Relaxed structures: V5B2Si

In V5B2Si, a fraction x of the Si atoms was replaced by Pb. Every composition used one cell of 16 atoms with 2 of these sites, and the atoms and the lattice relaxed.

V5B2Si (I4/mcm), relaxed in PBEsol (GPAW):
{"group": "I4/mcm", "cell": {"a": 5.74, "c": 10.683}, "sites": [["B", "8h", 0.1156, 0.3844, 0], ["Si", "4a", 0, 0, 0.25], ["V", "4c", 0, 0, 0], ["V", "16l", 0.1694, 0.3306, 0.3629]]}

V5B2Pb (I4/mcm), relaxed in PBEsol (GPAW):
{"group": "I4/mcm", "cell": {"a": 5.864, "c": 11.799}, "sites": [["B", "8h", 0.1182, 0.3818, 0], ["Pb", "4a", 0, 0, 0.25], ["V", "4c", 0, 0, 0], ["V", "16l", 0.1687, 0.3313, 0.3816]]}
